Crystal record: TiNb2GaC3 (R3m)

This crystal was modelled from TiNb2AlC3 (R3m; itself made from Nb4C3 by substitution) by replacing Al by Ga.

How was it computed?
The geometry is from r2SCAN (our DFT code, 500 eV cutoff) under symmetry constraints. Single-point runs followed with RPA@r2SCAN (VASP). Values from PBEsol (our DFT code) follow a separate relaxation.

Computing times, on virtual CPUs of a shared AMD EPYC server
Method | k-points | One run
r2SCAN (our DFT code) | 13×13×13 | 1.7 min on 1 CPU
r2SCAN (VASP) | 13×13×13 | not given
PBEsol (our DFT code) | 13×13×13 | 86 s on 1 CPU
OFR2 (VASP) | 13×13×13 | not given
r2SCAN+SOC (our DFT code) | 13×13×13 | 3.1 min on 2 CPUs
HSE06 (our DFT code) | 11×11×11 | 2.7 min on 12 CPUs
RPA@r2SCAN (VASP) | n/a | not given
PBEsol+DMFT (w2dynamics) | 12×12×12 | not given
One run is the wall time to compute the 7-atom cell from scratch, at fixed geometry with those k-points, plus any analysis of its bands, orbitals and charges, which differs between methods. The RPA's time for a cell covers about twenty starts of its program, on the primitive cell and several k-meshes, which count as one run. DMFT's k-points and times are for primitive cells, which can have fewer atoms, and one run covers its bands and all the iterations of its loop.

A machine-learned potential finds that this structure, once disturbed, distorts and gains at least 37 meV per atom. The formation energy's elemental references include diamond-cubic C. The RPA's numerical error is about 5 meV per atom in a crystal with a clear gap and 15 in one without, or at times three times that, so it doesn't resolve smaller differences. The density of states is a broadened average over interpolated bands, and can be 20% or more from the value at the Fermi level itself.

What does the calculation predict?
Formation energy (eV/atom): r2SCAN gives −0.172, PBEsol gives −0.106, RPA@r2SCAN gives −0.122
Volume per atom (Å³): r2SCAN gives 12.18, PBEsol gives 11.92
Density of states at E_F (states/eV per atom): r2SCAN gives 0.64, PBEsol gives 0.63
Highest phonon at Γ (cm⁻¹): PBEsol gives 647

It has no band gap in r2SCAN, and the states at the Fermi level are mainly Nb d and Ti d. It has none in HSE06 either. Dynamical mean-field theory (PBEsol+DMFT in w2dynamics; U = 3 eV and J = 0.48 eV on Nb d; U = 3.7 eV and J = 0.57 eV on Ti d) describes the paramagnet at 600 K. Such results depend on U and J. The paramagnet is a Fermi liquid. It has a mass enhancement of 1.1 and no large unscreened d moment.

What is known of its stability?
At 0 K, PBEsol finds it unstable against strain.

Where are the atoms?
Trigonal, R3m (No. 160, hexagonal axes), with a = 3.175 Å, c = 29.310 Å
C 3a (0, 0, 0.7529), 3a (0, 0, 0.9970), 3a (0, 0, 0.2422)
Ga 3a (0, 0, 0.6256)
Ti 3a (0, 0, 0.8809)
Nb 3a (0, 0, 0.3758), 3a (0, 0, 0.1256)